Relaxed structures: Ca2ScBiO6

In Ca2ScBiO6, every Bi atom was replaced by As, Nb, Sb or Ta. Each began in the structure of Ca2ScBiO6, and the atoms and the lattice relaxed within its symmetry.

Ca2ScBiO6 (Fm-3m), unstable to distortion according to a learned potential, relaxed in MS-PBEl (VASP):
{"group": "Fm-3m", "cell": {"a": 8.252}, "sites": [["Bi", "4a", 0, 0, 0], ["Ca", "8c", 0.25, 0.25, 0.25], ["O", "24e", 0, 0, 0.2505], ["Sc", "4b", 0, 0, 0.5]]}

Ca2ScAsO6 (Fm-3m), unstable to distortion according to a learned potential, relaxed in PBEsol (Quantum ESPRESSO):
{"group": "Fm-3m", "cell": {"a": 7.672}, "sites": [["As", "4a", 0, 0, 0], ["Ca", "8c", 0.25, 0.25, 0.25], ["O", "24e", 0, 0, 0.2365], ["Sc", "4b", 0, 0, 0.5]]}

Ca2ScAsO6 (Fm-3m), unstable to distortion according to a learned potential, relaxed in r2SCAN (VASP):
{"group": "Fm-3m", "cell": {"a": 7.706}, "sites": [["As", "4a", 0, 0, 0], ["Ca", "8c", 0.25, 0.25, 0.25], ["O", "24e", 0, 0, 0.2354], ["Sc", "4b", 0, 0, 0.5]]}

Ca2ScAsO6 (Fm-3m), unstable to distortion according to a learned potential, relaxed in MS-PBEl (VASP):
{"group": "Fm-3m", "cell": {"a": 7.784}, "sites": [["As", "4a", 0, 0, 0], ["Ca", "8c", 0.25, 0.25, 0.25], ["O", "24e", 0, 0, 0.2358], ["Sc", "4b", 0, 0, 0.5]]}

Ca2ScNbO6 (Fm-3m), unstable to distortion according to a learned potential, relaxed in PBEsol (Quantum ESPRESSO):
{"group": "Fm-3m", "cell": {"a": 7.973}, "sites": [["Ca", "8c", 0.25, 0.25, 0.25], ["Nb", "4a", 0, 0, 0], ["O", "24e", 0, 0, 0.2454], ["Sc", "4b", 0, 0, 0.5]]}

Ca2ScNbO6 (Fm-3m), unstable to distortion according to a learned potential, relaxed in MS-PBEl (VASP):
{"group": "Fm-3m", "cell": {"a": 8.074}, "sites": [["Ca", "8c", 0.25, 0.25, 0.25], ["Nb", "4a", 0, 0, 0], ["O", "24e", 0, 0, 0.2441], ["Sc", "4b", 0, 0, 0.5]]}

Ca2ScSbO6 (Fm-3m), unstable to distortion according to a learned potential, relaxed in PBEsol (Quantum ESPRESSO):
{"group": "Fm-3m", "cell": {"a": 7.962}, "sites": [["Ca", "8c", 0.25, 0.25, 0.25], ["O", "24e", 0, 0, 0.2457], ["Sb", "4a", 0, 0, 0], ["Sc", "4b", 0, 0, 0.5]]}

Ca2ScSbO6 (Fm-3m), unstable to distortion according to a learned potential, relaxed in r2SCAN (VASP):
{"group": "Fm-3m", "cell": {"a": 7.983}, "sites": [["Ca", "8c", 0.25, 0.25, 0.25], ["O", "24e", 0, 0, 0.2442], ["Sb", "4a", 0, 0, 0], ["Sc", "4b", 0, 0, 0.5]]}

Ca2ScSbO6 (Fm-3m), unstable to distortion according to a learned potential, relaxed in MS-PBEl (VASP):
{"group": "Fm-3m", "cell": {"a": 8.056}, "sites": [["Ca", "8c", 0.25, 0.25, 0.25], ["O", "24e", 0, 0, 0.2442], ["Sb", "4a", 0, 0, 0], ["Sc", "4b", 0, 0, 0.5]]}

Ca2ScTaO6 (Fm-3m), unstable to distortion according to a learned potential, relaxed in PBEsol (Quantum ESPRESSO):
{"group": "Fm-3m", "cell": {"a": 7.972}, "sites": [["Ca", "8c", 0.25, 0.25, 0.25], ["O", "24e", 0, 0, 0.2453], ["Sc", "4b", 0, 0, 0.5], ["Ta", "4a", 0, 0, 0]]}

Ca2ScTaO6 (Fm-3m), unstable to distortion according to a learned potential, relaxed in r2SCAN (VASP):
{"group": "Fm-3m", "cell": {"a": 8.023}, "sites": [["Ca", "8c", 0.25, 0.25, 0.25], ["O", "24e", 0, 0, 0.2449], ["Sc", "4b", 0, 0, 0.5], ["Ta", "4a", 0, 0, 0]]}

Ca2ScTaO6 (Fm-3m), unstable to distortion according to a learned potential, relaxed in MS-PBEl (VASP):
{"group": "Fm-3m", "cell": {"a": 8.08}, "sites": [["Ca", "8c", 0.25, 0.25, 0.25], ["O", "24e", 0, 0, 0.2443], ["Sc", "4b", 0, 0, 0.5], ["Ta", "4a", 0, 0, 0]]}

Ca2ScTaO6 (Fm-3m), held on the lattice of Ca2ScBiO6, relaxed in HSE06 (VASP):
{"group": "Fm-3m", "cell": {"a": 8.151}, "sites": [["Ca", "8c", 0.25, 0.25, 0.25], ["O", "24e", 0, 0, 0.2434], ["Sc", "4b", 0, 0, 0.5], ["Ta", "4a", 0, 0, 0]]}

Ca2ScTaO6 (Fm-3m), held on the lattice of Ca2ScBiO6, relaxed in PBEsol (Quantum ESPRESSO):
{"group": "Fm-3m", "cell": {"a": 8.151}, "sites": [["Ca", "8c", 0.25, 0.25, 0.25], ["O", "24e", 0, 0, 0.2438], ["Sc", "4b", 0, 0, 0.5], ["Ta", "4a", 0, 0, 0]]}

Ca2ScTaO6 (Fm-3m), held on the lattice of Ca2ScBiO6, relaxed in r2SCAN (VASP):
{"group": "Fm-3m", "cell": {"a": 8.175}, "sites": [["Ca", "8c", 0.25, 0.25, 0.25], ["O", "24e", 0, 0, 0.2436], ["Sc", "4b", 0, 0, 0.5], ["Ta", "4a", 0, 0, 0]]}

Ca2ScTaO6 (Fm-3m), held on the lattice of Ca2ScBiO6, relaxed in MS-PBEl (VASP):
{"group": "Fm-3m", "cell": {"a": 8.252}, "sites": [["Ca", "8c", 0.25, 0.25, 0.25], ["O", "24e", 0, 0, 0.2428], ["Sc", "4b", 0, 0, 0.5], ["Ta", "4a", 0, 0, 0]]}
